Relaxed structures: Ga3B3As4Sb2

In Ga3B3As4Sb2, every Sb atom was replaced by P or Bi. Each began in the structure of Ga3B3As4Sb2, and the atoms and the lattice relaxed within its symmetry.

Ga3B3As4Sb2 (P3m1), relaxed in PBEsol (VASP):
{"group": "P3m1", "cell": {"a": 3.78, "c": 19.002}, "sites": [["As", "1a", 0, 0, 0.8915], ["As", "1b", "1/3", "2/3", 0.5365], ["As", "1c", "2/3", "1/3", 0.1913], ["As", "1c", "2/3", "1/3", 0.7148], ["B", "1a", 0, 0, 0.0008], ["B", "1a", 0, 0, 0.5045], ["B", "1b", "1/3", "2/3", 0.1594], ["Ga", "1b", "1/3", "2/3", 0.6655], ["Ga", "1c", "2/3", "1/3", 0.3189], ["Ga", "1c", "2/3", "1/3", 0.8424], ["Sb", "1a", 0, 0, 0.3848], ["Sb", "1b", "1/3", "2/3", 0.0396]]}

Ga3B3As4P2 (P3m1), relaxed in PBEsol (VASP):
{"group": "P3m1", "cell": {"a": 3.623, "c": 18.104}, "sites": [["As", "1a", 0, 0, 0.9028], ["As", "1b", "1/3", "2/3", 0.5221], ["As", "1c", "2/3", "1/3", 0.1932], ["As", "1c", "2/3", "1/3", 0.7136], ["B", "1a", 0, 0, 0.0171], ["B", "1a", 0, 0, 0.4858], ["B", "1b", "1/3", "2/3", 0.1573], ["Ga", "1b", "1/3", "2/3", 0.6565], ["Ga", "1c", "2/3", "1/3", 0.3278], ["Ga", "1c", "2/3", "1/3", 0.8463], ["P", "1a", 0, 0, 0.3779], ["P", "1b", "1/3", "2/3", 0.0496]]}

Ga3B3As4Bi2 (P3m1), unstable to distortion according to a learned potential, relaxed in PBEsol (VASP):
{"group": "P3m1", "cell": {"a": 3.637, "c": 21.482}, "sites": [["As", "1a", 0, 0, 0.8881], ["As", "1b", "1/3", "2/3", 0.5632], ["As", "1c", "2/3", "1/3", 0.1657], ["As", "1c", "2/3", "1/3", 0.7265], ["B", "1a", 0, 0, 0.5348], ["B", "1a", 0, 0, 0.9819], ["B", "1b", "1/3", "2/3", 0.1368], ["Bi", "1a", 0, 0, 0.4214], ["Bi", "1b", "1/3", "2/3", 0.0258], ["Ga", "1b", "1/3", "2/3", 0.6769], ["Ga", "1c", "2/3", "1/3", 0.2907], ["Ga", "1c", "2/3", "1/3", 0.8381]]}

Ga3B3As4Bi2 (P3m1), held on the lattice of Ga3B3As4Sb2, relaxed in r2SCAN (VASP):
{"group": "P3m1", "cell": {"a": 3.811, "c": 18.947}, "sites": [["As", "1a", 0, 0, 0.8872], ["As", "1b", "1/3", "2/3", 0.5406], ["As", "1c", "2/3", "1/3", 0.1915], ["As", "1c", "2/3", "1/3", 0.7143], ["B", "1a", 0, 0, 0.5105], ["B", "1a", 0, 0, 0.995], ["B", "1b", "1/3", "2/3", 0.1611], ["Bi", "1a", 0, 0, 0.3864], ["Bi", "1b", "1/3", "2/3", 0.037], ["Ga", "1b", "1/3", "2/3", 0.6682], ["Ga", "1c", "2/3", "1/3", 0.3173], ["Ga", "1c", "2/3", "1/3", 0.8407]]}

Ga3B3As4Bi2 (P3m1), held on the lattice of Ga3B3As4Sb2, relaxed in PBEsol (VASP):
{"group": "P3m1", "cell": {"a": 3.783, "c": 18.985}, "sites": [["As", "1a", 0, 0, 0.888], ["As", "1b", "1/3", "2/3", 0.5406], ["As", "1c", "2/3", "1/3", 0.1899], ["As", "1c", "2/3", "1/3", 0.7149], ["B", "1a", 0, 0, 0.5116], ["B", "1a", 0, 0, 0.9953], ["B", "1b", "1/3", "2/3", 0.1605], ["Bi", "1a", 0, 0, 0.388], ["Bi", "1b", "1/3", "2/3", 0.0371], ["Ga", "1b", "1/3", "2/3", 0.6678], ["Ga", "1c", "2/3", "1/3", 0.3157], ["Ga", "1c", "2/3", "1/3", 0.8407]]}
